Relaxed structures: GaAlNAs

In GaAlNAs, every As atom was replaced by P or Sb. Each began in the structure of GaAlNAs, and the atoms and the lattice relaxed within its symmetry.

GaAlNAs (P3m1), relaxed in r2SCAN (our DFT code):
{"group": "P3m1", "cell": {"a": 3.577, "c": 11.728}, "sites": [["Al", "1a", 0, 0, 0.0011], ["Al", "1b", "1/3", "2/3", 0.7997], ["As", "1a", 0, 0, 0.708], ["As", "1b", "1/3", "2/3", 0.4135], ["Ga", "1a", 0, 0, 0.5031], ["Ga", "1b", "1/3", "2/3", 0.2039], ["N", "1a", 0, 0, 0.1603], ["N", "1b", "1/3", "2/3", 0.9604]]}

GaAlNAs (P3m1), relaxed in r2SCAN-L (VASP):
{"group": "P3m1", "cell": {"a": 3.578, "c": 11.785}, "sites": [["Al", "1a", 0, 0, 0.0007], ["Al", "1b", "1/3", "2/3", 0.8004], ["As", "1a", 0, 0, 0.709], ["As", "1b", "1/3", "2/3", 0.413], ["Ga", "1a", 0, 0, 0.5044], ["Ga", "1b", "1/3", "2/3", 0.203], ["N", "1a", 0, 0, 0.1592], ["N", "1b", "1/3", "2/3", 0.9602]]}

GaAlNAs (P3m1), relaxed in HSE06 (our DFT code):
{"group": "P3m1", "cell": {"a": 3.579, "c": 11.717}, "sites": [["Al", "1a", 0, 0, 0.0009], ["Al", "1b", "1/3", "2/3", 0.8005], ["As", "1a", 0, 0, 0.7088], ["As", "1b", "1/3", "2/3", 0.4129], ["Ga", "1a", 0, 0, 0.5029], ["Ga", "1b", "1/3", "2/3", 0.203], ["N", "1a", 0, 0, 0.1599], ["N", "1b", "1/3", "2/3", 0.9611]]}

GaAlNP (P3m1), relaxed in r2SCAN (our DFT code):
{"group": "P3m1", "cell": {"a": 3.502, "c": 11.452}, "sites": [["Al", "1a", 0, 0, 0.0004], ["Al", "1b", "1/3", "2/3", 0.7921], ["Ga", "1a", 0, 0, 0.5018], ["Ga", "1b", "1/3", "2/3", 0.2122], ["N", "1a", 0, 0, 0.1638], ["N", "1b", "1/3", "2/3", 0.957], ["P", "1a", 0, 0, 0.7049], ["P", "1b", "1/3", "2/3", 0.4178]]}

GaAlNP (P3m1), relaxed in PBEsol (our DFT code):
{"group": "P3m1", "cell": {"a": 3.492, "c": 11.472}, "sites": [["Al", "1a", 0, 0, 0.0002], ["Al", "1b", "1/3", "2/3", 0.7929], ["Ga", "1a", 0, 0, 0.5022], ["Ga", "1b", "1/3", "2/3", 0.2114], ["N", "1a", 0, 0, 0.1641], ["N", "1b", "1/3", "2/3", 0.9579], ["P", "1a", 0, 0, 0.7044], ["P", "1b", "1/3", "2/3", 0.417]]}

GaAlNP (P3m1), relaxed in r2SCAN-L (VASP):
{"group": "P3m1", "cell": {"a": 3.5, "c": 11.471}, "sites": [["Al", "1a", 0, 0, 0], ["Al", "1b", "1/3", "2/3", 0.7917], ["Ga", "1a", 0, 0, 0.5026], ["Ga", "1b", "1/3", "2/3", 0.2129], ["N", "1a", 0, 0, 0.1632], ["N", "1b", "1/3", "2/3", 0.9564], ["P", "1a", 0, 0, 0.7053], ["P", "1b", "1/3", "2/3", 0.418]]}

GaAlNP (P3m1), relaxed in HSE06 (our DFT code):
{"group": "P3m1", "cell": {"a": 3.501, "c": 11.455}, "sites": [["Al", "1a", 0, 0, 0.0004], ["Al", "1b", "1/3", "2/3", 0.7928], ["Ga", "1a", 0, 0, 0.5019], ["Ga", "1b", "1/3", "2/3", 0.2111], ["N", "1a", 0, 0, 0.1635], ["N", "1b", "1/3", "2/3", 0.9575], ["P", "1a", 0, 0, 0.7056], ["P", "1b", "1/3", "2/3", 0.4172]]}

GaAlNSb (P3m1), unstable to distortion according to a learned potential, relaxed in r2SCAN (our DFT code):
{"group": "P3m1", "cell": {"a": 3.125, "c": 17.113}, "sites": [["Al", "1a", 0, 0, 0.0193], ["Al", "1b", "1/3", "2/3", 0.8724], ["Ga", "1a", 0, 0, 0.5397], ["Ga", "1b", "1/3", "2/3", 0.1704], ["N", "1a", 0, 0, 0.1293], ["N", "1b", "1/3", "2/3", 0.9842], ["Sb", "1a", 0, 0, 0.7064], ["Sb", "1b", "1/3", "2/3", 0.3282]]}

GaAlNSb (P3m1), unstable to distortion according to a learned potential, relaxed in PBEsol (our DFT code):
{"group": "P3m1", "cell": {"a": 3.144, "c": 16.053}, "sites": [["Al", "1a", 0, 0, 0.0167], ["Al", "1b", "1/3", "2/3", 0.8604], ["Ga", "1a", 0, 0, 0.5273], ["Ga", "1b", "1/3", "2/3", 0.1779], ["N", "1a", 0, 0, 0.1342], ["N", "1b", "1/3", "2/3", 0.9795], ["Sb", "1a", 0, 0, 0.7078], ["Sb", "1b", "1/3", "2/3", 0.3462]]}

GaAlNSb (P3m1), unstable to distortion according to a learned potential, relaxed in r2SCAN-L (VASP):
{"group": "P3m1", "cell": {"a": 3.132, "c": 17.224}, "sites": [["Al", "1a", 0, 0, 0.0199], ["Al", "1b", "1/3", "2/3", 0.8742], ["Ga", "1a", 0, 0, 0.5391], ["Ga", "1b", "1/3", "2/3", 0.1704], ["N", "1a", 0, 0, 0.1289], ["N", "1b", "1/3", "2/3", 0.9852], ["Sb", "1a", 0, 0, 0.705], ["Sb", "1b", "1/3", "2/3", 0.3273]]}

GaAlNSb (P3m1), unstable to distortion according to a learned potential, relaxed in HSE06 (our DFT code):
{"group": "P3m1", "cell": {"a": 3.129, "c": 16.65}, "sites": [["Al", "1a", 0, 0, 0.019], ["Al", "1b", "1/3", "2/3", 0.8682], ["Ga", "1a", 0, 0, 0.533], ["Ga", "1b", "1/3", "2/3", 0.1739], ["N", "1a", 0, 0, 0.1316], ["N", "1b", "1/3", "2/3", 0.9826], ["Sb", "1a", 0, 0, 0.7058], ["Sb", "1b", "1/3", "2/3", 0.336]]}

GaAlNP (P3m1), held on the lattice of GaAlNAs, relaxed in r2SCAN (our DFT code):
{"group": "P3m1", "cell": {"a": 3.578, "c": 11.726}, "sites": [["Al", "1a", 0, 0, 0.0009], ["Al", "1b", "1/3", "2/3", 0.7917], ["Ga", "1a", 0, 0, 0.5018], ["Ga", "1b", "1/3", "2/3", 0.2126], ["N", "1a", 0, 0, 0.1625], ["N", "1b", "1/3", "2/3", 0.9553], ["P", "1a", 0, 0, 0.706], ["P", "1b", "1/3", "2/3", 0.4192]]}

GaAlNP (P3m1), held on the lattice of GaAlNAs, relaxed in PBEsol (our DFT code):
{"group": "P3m1", "cell": {"a": 3.564, "c": 11.774}, "sites": [["Al", "1a", 0, 0, 0.0007], ["Al", "1b", "1/3", "2/3", 0.7925], ["Ga", "1a", 0, 0, 0.5023], ["Ga", "1b", "1/3", "2/3", 0.2119], ["N", "1a", 0, 0, 0.1627], ["N", "1b", "1/3", "2/3", 0.9559], ["P", "1a", 0, 0, 0.7053], ["P", "1b", "1/3", "2/3", 0.4185]]}

GaAlNP (P3m1), held on the lattice of GaAlNAs, relaxed in r2SCAN-L (VASP):
{"group": "P3m1", "cell": {"a": 3.579, "c": 11.786}, "sites": [["Al", "1a", 0, 0, 0.0007], ["Al", "1b", "1/3", "2/3", 0.7915], ["Ga", "1a", 0, 0, 0.5024], ["Ga", "1b", "1/3", "2/3", 0.2131], ["N", "1a", 0, 0, 0.1619], ["N", "1b", "1/3", "2/3", 0.9546], ["P", "1a", 0, 0, 0.7065], ["P", "1b", "1/3", "2/3", 0.4193]]}

GaAlNP (P3m1), held on the lattice of GaAlNAs, relaxed in HSE06 (our DFT code):
{"group": "P3m1", "cell": {"a": 3.579, "c": 11.716}, "sites": [["Al", "1a", 0, 0, 0.0008], ["Al", "1b", "1/3", "2/3", 0.7923], ["Ga", "1a", 0, 0, 0.5017], ["Ga", "1b", "1/3", "2/3", 0.2116], ["N", "1a", 0, 0, 0.1623], ["N", "1b", "1/3", "2/3", 0.9558], ["P", "1a", 0, 0, 0.7067], ["P", "1b", "1/3", "2/3", 0.4187]]}
